Relaxed structures: LaTiAlGe2

In LaTiAlGe2, every Al atom was replaced by Si, Zn or Ga. Each began in the structure of LaTiAlGe2, and the atoms and the lattice relaxed within its symmetry.

LaTiAlGe2 (I-4m2), relaxed in LDA (VASP):
{"group": "I-4m2", "cell": {"a": 4.039, "c": 11.878}, "sites": [["Al", "2c", 0, 0.5, 0.25], ["Ge", "4e", 0, 0, 0.3867], ["La", "2a", 0, 0, 0], ["Ti", "2d", 0, 0.5, 0.75]]}

LaTiSiGe2 (I-4m2), relaxed in PBEsol (our DFT code):
{"group": "I-4m2", "cell": {"a": 3.903, "c": 12.665}, "sites": [["Ge", "4e", 0, 0, 0.3907], ["La", "2a", 0, 0, 0], ["Si", "2c", 0, 0.5, 0.25], ["Ti", "2d", 0, 0.5, 0.75]]}

LaTiSiGe2 (I-4m2), relaxed in LDA (VASP):
{"group": "I-4m2", "cell": {"a": 3.879, "c": 12.617}, "sites": [["Ge", "4e", 0, 0, 0.3904], ["La", "2a", 0, 0, 0], ["Si", "2c", 0, 0.5, 0.25], ["Ti", "2d", 0, 0.5, 0.75]]}

LaTiZnGe2 (I-4m2), spin-polarized, relaxed in PBEsol (our DFT code):
{"group": "I-4m2", "cell": {"a": 4.106, "c": 11.611}, "sites": [["Ge", "4e", 0, 0, 0.3833], ["La", "2a", 0, 0, 0], ["Ti", "2d", 0, 0.5, 0.75], ["Zn", "2c", 0, 0.5, 0.25]]}

LaTiZnGe2 (I-4m2), spin-polarized, relaxed in LDA (VASP):
{"group": "I-4m2", "cell": {"a": 4.073, "c": 11.549}, "sites": [["Ge", "4e", 0, 0, 0.3828], ["La", "2a", 0, 0, 0], ["Ti", "2d", 0, 0.5, 0.75], ["Zn", "2c", 0, 0.5, 0.25]]}

LaTiGaGe2 (I-4m2), relaxed in PBEsol (our DFT code):
{"group": "I-4m2", "cell": {"a": 4.031, "c": 12.104}, "sites": [["Ga", "2c", 0, 0.5, 0.25], ["Ge", "4e", 0, 0, 0.3877], ["La", "2a", 0, 0, 0], ["Ti", "2d", 0, 0.5, 0.75]]}

LaTiGaGe2 (I-4m2), relaxed in LDA (VASP):
{"group": "I-4m2", "cell": {"a": 3.997, "c": 12.054}, "sites": [["Ga", "2c", 0, 0.5, 0.25], ["Ge", "4e", 0, 0, 0.3872], ["La", "2a", 0, 0, 0], ["Ti", "2d", 0, 0.5, 0.75]]}

LaTiSiGe2 (I-4m2), held on the lattice of LaTiAlGe2, relaxed in r2SCAN (our DFT code):
{"group": "I-4m2", "cell": {"a": 4.11, "c": 12.03}, "sites": [["Ge", "4e", 0, 0, 0.3909], ["La", "2a", 0, 0, 0], ["Si", "2c", 0, 0.5, 0.25], ["Ti", "2d", 0, 0.5, 0.75]]}

LaTiSiGe2 (I-4m2), held on the lattice of LaTiAlGe2, relaxed in PBEsol (our DFT code):
{"group": "I-4m2", "cell": {"a": 4.067, "c": 11.927}, "sites": [["Ge", "4e", 0, 0, 0.3918], ["La", "2a", 0, 0, 0], ["Si", "2c", 0, 0.5, 0.25], ["Ti", "2d", 0, 0.5, 0.75]]}

LaTiSiGe2 (I-4m2), held on the lattice of LaTiAlGe2, relaxed in LDA (VASP):
{"group": "I-4m2", "cell": {"a": 4.039, "c": 11.878}, "sites": [["Ge", "4e", 0, 0, 0.3916], ["La", "2a", 0, 0, 0], ["Si", "2c", 0, 0.5, 0.25], ["Ti", "2d", 0, 0.5, 0.75]]}
